Relaxed structures: Mg2Cd3SeTe4

Films of Mg2Cd3SeTe4 with (11-20) faces were cut to different thicknesses. Each has the bulk's composition, and bare surfaces. Indices refer to the conventional cell of the ordered crystal (R3m). The in-plane lattice was held at the bulk's, and all atoms relaxed.

Mg2Cd3SeTe4 (R3m), relaxed in HSE06 (VASP):
{"group": "R3m", "cell": {"a": 4.554, "c": 55.565}, "sites": [["Cd", "3a", 0, 0, 0.1977], ["Cd", "3a", 0, 0, 0.4032], ["Cd", "3a", 0, 0, 0.6002], ["Mg", "3a", 0, 0, 0.0021], ["Mg", "3a", 0, 0, 0.7966], ["Se", "3a", 0, 0, 0.7503], ["Te", "3a", 0, 0, 0.1467], ["Te", "3a", 0, 0, 0.3521], ["Te", "3a", 0, 0, 0.5493], ["Te", "3a", 0, 0, 0.9519]]}

Mg2Cd3SeTe4 (R3m), relaxed in PBEsol (VASP):
{"group": "R3m", "cell": {"a": 4.521, "c": 55.15}, "sites": [["Cd", "3a", 0, 0, 0.4], ["Cd", "3a", 0, 0, 0.5967], ["Cd", "3a", 0, 0, 0.8021], ["Mg", "3a", 0, 0, 0.2034], ["Mg", "3a", 0, 0, 0.9979], ["Se", "3a", 0, 0, 0.2499], ["Te", "3a", 0, 0, 0.0485], ["Te", "3a", 0, 0, 0.4507], ["Te", "3a", 0, 0, 0.6477], ["Te", "3a", 0, 0, 0.853]]}

Mg2Cd3SeTe4 (R3m), relaxed in r2SCAN (VASP):
{"group": "R3m", "cell": {"a": 4.553, "c": 55.514}, "sites": [["Cd", "3a", 0, 0, 0.3998], ["Cd", "3a", 0, 0, 0.5968], ["Cd", "3a", 0, 0, 0.8024], ["Mg", "3a", 0, 0, 0.2034], ["Mg", "3a", 0, 0, 0.9978], ["Se", "3a", 0, 0, 0.2496], ["Te", "3a", 0, 0, 0.0481], ["Te", "3a", 0, 0, 0.4508], ["Te", "3a", 0, 0, 0.6479], ["Te", "3a", 0, 0, 0.8534]]}

The (11-20) surface of Mg2Cd3SeTe4 (R3m), 4.5 Å film, relaxed in HSE06 (VASP):
20
Lattice="18.7075 0.001 0 -1.1088 7.8089 0 0 0 15.2608" pbc="T T F"
Te 12.27 0.168 6.173
Te 15.621 3.33 6.184
Te 7.797 4.806 6.249
Te 0.152 6.593 6.247
Se 4.618 1.778 6.507
Cd 14.723 0.908 7.258
Mg 6.888 2.464 7.344
Mg 17.984 4.209 7.276
Cd 10.266 5.577 7.281
Cd 2.628 7.263 7.302
Mg 6.334 6.368 7.917
Mg 18.539 0.305 7.985
Cd 10.821 1.673 7.98
Cd 3.183 3.358 7.959
Cd 14.168 4.813 8.002
Se 4.063 5.683 8.754
Te 8.351 0.901 9.011
Te 0.707 2.689 9.014
Te 11.715 4.073 9.088
Te 15.067 7.235 9.077

The (11-20) surface of Mg2Cd3SeTe4 (R3m), 4.5 Å film, relaxed in PBEsol (VASP):
20
Lattice="18.5676 0 0 -1.101 7.7534 0 0 0 15.2608" pbc="T T F"
Te 12.177 0.168 6.181
Te 15.512 3.263 6.186
Te 7.748 4.786 6.218
Te 0.167 6.556 6.215
Se 4.577 1.755 6.488
Cd 14.608 0.874 7.29
Mg 17.84 4.208 7.32
Cd 10.183 5.542 7.29
Cd 2.607 7.202 7.32
Mg 6.83 2.473 7.373
Mg 18.391 0.332 7.941
Cd 3.158 3.326 7.941
Mg 6.28 6.349 7.888
Cd 10.734 1.666 7.97
Cd 14.058 4.75 7.971
Se 4.026 5.632 8.772
Te 8.299 0.91 9.043
Te 0.717 2.679 9.046
Te 11.626 4.045 9.08
Te 14.962 7.14 9.075

The (11-20) surface of Mg2Cd3SeTe4 (R3m), 4.5 Å film, relaxed in r2SCAN (VASP):
20
Lattice="18.6925 -0.0008 0 -1.1087 7.8079 0 0 0 15.2608" pbc="T T F"
Te 12.265 0.155 6.16
Te 15.602 3.332 6.175
Te 7.799 4.8 6.25
Te 0.153 6.595 6.248
Se 4.619 1.771 6.504
Cd 14.702 0.916 7.269
Mg 17.962 4.213 7.28
Cd 10.262 5.575 7.299
Cd 2.623 7.261 7.317
Mg 6.883 2.464 7.351
Cd 3.177 3.358 7.944
Mg 6.328 6.368 7.909
Mg 18.516 0.309 7.981
Cd 10.816 1.671 7.962
Cd 14.147 4.82 7.992
Se 4.065 5.675 8.757
Te 8.354 0.896 9.011
Te 0.707 2.691 9.013
Te 11.71 4.059 9.101
Te 15.048 7.236 9.085

The (11-20) surface of Mg2Cd3SeTe4 (R3m), 6.8 Å film, relaxed in HSE06 (VASP):
30
Lattice="18.7075 0.001 0 -1.1088 7.8089 0 0 0 17.5215" pbc="T T F"
Te 12.061 0.383 6.234
Te 15.469 3.556 6.24
Te 7.544 5.019 6.321
Te 0.083 6.668 6.323
Se 4.48 1.898 6.502
Cd 14.686 0.976 6.883
Mg 6.882 2.449 6.928
Mg 18.062 4.104 6.889
Cd 10.181 5.615 6.913
Cd 2.693 7.251 7.024
Te 8.295 0.964 8.761
Cd 11.156 1.322 8.761
Te 0.731 2.631 8.761
Cd 3.579 3.005 8.761
Te 11.682 4.14 8.761
Cd 14.547 4.489 8.761
Se 3.999 5.72 8.761
Mg 6.579 6.016 8.761
Te 15.043 7.313 8.761
Mg -0.868 7.662 8.761
Cd 2.693 7.251 10.497
Cd 14.686 0.976 10.639
Mg 6.882 2.449 10.593
Mg 18.062 4.104 10.632
Cd 10.181 5.615 10.608
Se 4.48 1.898 11.019
Te 7.544 5.019 11.201
Te 0.083 6.668 11.199
Te 12.061 0.383 11.287
Te 15.469 3.556 11.281

The (11-20) surface of Mg2Cd3SeTe4 (R3m), 6.8 Å film, relaxed in PBEsol (VASP):
30
Lattice="18.5676 0 0 -1.101 7.7534 0 0 0 17.5215" pbc="T T F"
Te 11.965 0.382 6.247
Te 15.321 3.533 6.244
Te 7.498 5.002 6.305
Te 0.085 6.636 6.305
Se 4.423 1.885 6.496
Cd 14.559 0.978 6.939
Mg 6.828 2.438 6.949
Mg 17.916 4.078 6.911
Cd 10.103 5.585 6.972
Cd 2.66 7.202 7.078
Te 8.26 0.951 8.761
Cd 11.093 1.298 8.761
Te 0.748 2.606 8.761
Cd 3.572 2.962 8.761
Te 11.614 4.091 8.761
Cd 14.452 4.442 8.761
Se 3.976 5.656 8.761
Mg 6.556 5.958 8.761
Te 14.935 7.244 8.761
Mg -0.839 7.593 8.761
Cd 2.66 7.202 10.444
Cd 10.103 5.585 10.549
Cd 14.559 0.978 10.582
Mg 6.828 2.438 10.573
Mg 17.916 4.078 10.61
Se 4.423 1.885 11.026
Te 7.498 5.002 11.217
Te 0.085 6.636 11.216
Te 11.965 0.382 11.275
Te 15.321 3.533 11.278

The (11-20) surface of Mg2Cd3SeTe4 (R3m), 6.8 Å film, relaxed in r2SCAN (VASP):
30
Lattice="18.6925 -0.0008 0 -1.1087 7.8079 0 0 0 17.5215" pbc="T T F"
Te 12.044 0.383 6.226
Te 15.457 3.552 6.229
Te 7.54 5.019 6.317
Te 0.083 6.672 6.321
Se 4.475 1.896 6.496
Cd 14.661 0.983 6.902
Mg 6.875 2.449 6.925
Mg 18.051 4.103 6.885
Cd 10.17 5.619 6.938
Cd 2.684 7.255 7.052
Te 8.287 0.965 8.761
Cd 11.152 1.308 8.761
Te 0.732 2.634 8.761
Cd 3.582 2.994 8.761
Te 11.686 4.128 8.761
Cd 14.552 4.47 8.761
Se 4.004 5.706 8.761
Mg 6.578 6.017 8.761
Te 15.028 7.303 8.761
Mg -0.872 7.667 8.761
Cd 2.684 7.255 10.47
Cd 14.661 0.983 10.619
Mg 6.875 2.449 10.597
Mg 18.051 4.103 10.637
Cd 10.17 5.619 10.583
Se 4.475 1.896 11.025
Te 7.54 5.019 11.204
Te 0.083 6.672 11.201
Te 12.044 0.383 11.295
Te 15.457 3.552 11.293

The (11-20) surface of Mg2Cd3SeTe4 (R3m), 9.0 Å film, relaxed in HSE06 (VASP):
40
Lattice="18.7075 0.001 0 -1.1088 7.8089 0 0 0 19.7823" pbc="T T F"
Te 12.069 0.369 6.142
Te 15.496 3.533 6.143
Te 7.545 5.006 6.245
Te 0.115 6.668 6.257
Se 4.473 1.888 6.537
Cd 14.639 1.021 6.971
Mg 18.005 4.18 7.03
Cd 10.13 5.667 7.002
Mg 6.833 2.511 7.094
Cd 2.648 7.277 7.199
Cd 11.063 1.404 8.549
Cd 14.438 4.586 8.514
Mg 6.536 6.079 8.587
Mg -0.949 7.753 8.558
Cd 3.499 3.083 8.664
Te 11.63 4.182 8.82
Te 14.995 7.363 8.832
Te 8.248 0.994 8.878
Te 0.681 2.685 8.871
Se 3.984 5.754 8.875
Se 4.539 1.85 10.908
Te 7.694 4.899 10.905
Te 0.126 6.589 10.911
Te 12.185 0.278 10.962
Te 15.549 3.458 10.951
Cd 2.945 6.988 11.119
Mg 7.091 2.174 11.196
Mg -0.394 3.848 11.224
Cd 10.509 5.309 11.234
Cd 14.992 0.681 11.268
Cd 3.202 3.373 12.584
Mg 6.278 6.416 12.688
Mg 18.56 0.275 12.752
Cd 10.684 1.762 12.78
Cd 14.084 4.925 12.812
Se 3.918 5.793 13.245
Te 8.1 1.102 13.538
Te 0.67 2.763 13.526
Te 11.515 4.273 13.64
Te 14.942 7.437 13.639

The (11-20) surface of Mg2Cd3SeTe4 (R3m), 9.0 Å film, relaxed in PBEsol (VASP):
40
Lattice="18.5676 0 0 -1.101 7.7534 0 0 0 19.7823" pbc="T T F"
Te 11.97 0.366 6.168
Te 15.358 3.5 6.158
Te 7.505 4.971 6.218
Te 0.126 6.624 6.232
Se 4.42 1.874 6.554
Cd 14.503 1.024 7.042
Mg 17.849 4.169 7.098
Cd 10.042 5.637 7.063
Mg 6.774 2.51 7.165
Cd 2.606 7.232 7.263
Cd 14.334 4.545 8.52
Mg -0.935 7.698 8.532
Cd 11 1.388 8.567
Mg 6.505 6.031 8.561
Cd 3.481 3.055 8.682
Te 11.554 4.145 8.834
Te 8.215 0.979 8.917
Te 0.69 2.663 8.91
Se 3.959 5.702 8.89
Te 14.877 7.298 8.854
Te 12.105 0.268 10.948
Se 4.509 1.825 10.893
Te 15.428 3.422 10.928
Te 7.664 4.856 10.866
Te 0.14 6.54 10.873
Cd 2.93 6.932 11.1
Mg 7.055 2.154 11.221
Mg -0.385 3.821 11.25
Cd 10.449 5.264 11.216
Cd 14.884 0.668 11.262
Cd 3.157 3.356 12.519
Mg 6.224 6.386 12.617
Mg 18.399 0.292 12.685
Cd 10.592 1.76 12.719
Cd 13.953 4.901 12.741
Se 3.869 5.751 13.229
Te 8.055 1.094 13.565
Te 0.676 2.747 13.55
Te 11.42 4.243 13.615
Te 14.808 7.377 13.625

The (11-20) surface of Mg2Cd3SeTe4 (R3m), 9.0 Å film, relaxed in r2SCAN (VASP):
40
Lattice="18.6925 -0.0008 0 -1.1087 7.8079 0 0 0 19.7823" pbc="T T F"
Te 12.057 0.366 6.132
Te 15.479 3.529 6.13
Te 7.538 5.007 6.242
Te 0.115 6.673 6.256
Se 4.467 1.886 6.534
Cd 14.611 1.031 6.997
Mg 17.988 4.181 7.023
Cd 10.114 5.675 7.028
Mg 6.826 2.51 7.09
Cd 2.636 7.283 7.23
Cd 11.061 1.393 8.546
Cd 14.433 4.576 8.511
Mg 6.535 6.075 8.591
Mg -0.946 7.756 8.563
Cd 3.501 3.078 8.666
Te 11.626 4.173 8.824
Te 14.983 7.356 8.834
Te 8.244 0.992 8.872
Te 0.681 2.689 8.865
Se 3.987 5.746 8.882
Se 4.542 1.842 10.9
Te 15.538 3.452 10.948
Te 7.69 4.896 10.91
Te 0.127 6.593 10.917
Te 12.181 0.269 10.959
Cd 2.947 6.982 11.116
Mg 7.09 2.171 11.192
Mg -0.392 3.852 11.22
Cd 10.507 5.297 11.237
Cd 14.987 0.672 11.271
Cd 3.19 3.379 12.552
Mg 6.272 6.414 12.692
Mg 18.542 0.277 12.76
Cd 10.668 1.771 12.754
Cd 14.057 4.935 12.786
Se 3.913 5.79 13.249
Te 8.093 1.103 13.54
Te 0.67 2.769 13.526
Te 11.502 4.27 13.651
Te 14.925 7.433 13.652
